Relaxed structures: Ba2InP2

In Ba2InP2, every In atom was replaced by Al or Tl. Each began in the structure of Ba2InP2, and the atoms and the lattice relaxed within its symmetry.

Ba2InP2 (Cmc21), relaxed in PBEsol (VASP):
{"group": "Cmc2_1", "cell": {"a": 4.294, "b": 16.298, "c": 8.783}, "sites": [["Ba", "4a", 0, 0.0479, 0.9967], ["Ba", "4a", 0, 0.1917, 0.6301], ["In", "4a", 0, 0.4033, 0.8369], ["P", "4a", 0, 0.1824, 0.2623], ["P", "4a", 0, 0.4545, 0.2064]]}

Ba2AlP2 (Cmc21), relaxed in PBEsol (VASP):
{"group": "Cmc2_1", "cell": {"a": 4.168, "b": 15.593, "c": 8.997}, "sites": [["Al", "4a", 0, 0.4057, 0.808], ["Ba", "4a", 0, 0.0417, 0.9962], ["Ba", "4a", 0, 0.1927, 0.63], ["P", "4a", 0, 0.1706, 0.2782], ["P", "4a", 0, 0.4535, 0.2201]]}

Ba2TlP2 (Cmc21), relaxed in PBEsol (VASP):
{"group": "Cmc2_1", "cell": {"a": 4.409, "b": 16.708, "c": 8.522}, "sites": [["Ba", "4a", 0, 0.046, 0.4976], ["Ba", "4a", 0, 0.1967, 0.1325], ["P", "4a", 0, 0.1834, 0.7568], ["P", "4a", 0, 0.4507, 0.6982], ["Tl", "4a", 0, 0.4045, 0.3474]]}

Ba2AlP2 (Cmc21), held on the lattice of Ba2InP2, relaxed in r2SCAN (VASP):
{"group": "Cmc2_1", "cell": {"a": 4.332, "b": 16.537, "c": 9.051}, "sites": [["Al", "4a", 0, 0.4069, 0.7941], ["Ba", "4a", 0, 0.0324, 0.9971], ["Ba", "4a", 0, 0.1924, 0.6369], ["P", "4a", 0, 0.1624, 0.2771], ["P", "4a", 0, 0.455, 0.2272]]}

Ba2AlP2 (Cmc21), held on the lattice of Ba2InP2, relaxed in PBEsol (VASP):
{"group": "Cmc2_1", "cell": {"a": 4.293, "b": 16.297, "c": 8.785}, "sites": [["Al", "4a", 0, 0.4076, 0.8007], ["Ba", "4a", 0, 0.0347, 0.9954], ["Ba", "4a", 0, 0.1938, 0.6379], ["P", "4a", 0, 0.1632, 0.2771], ["P", "4a", 0, 0.453, 0.2212]]}
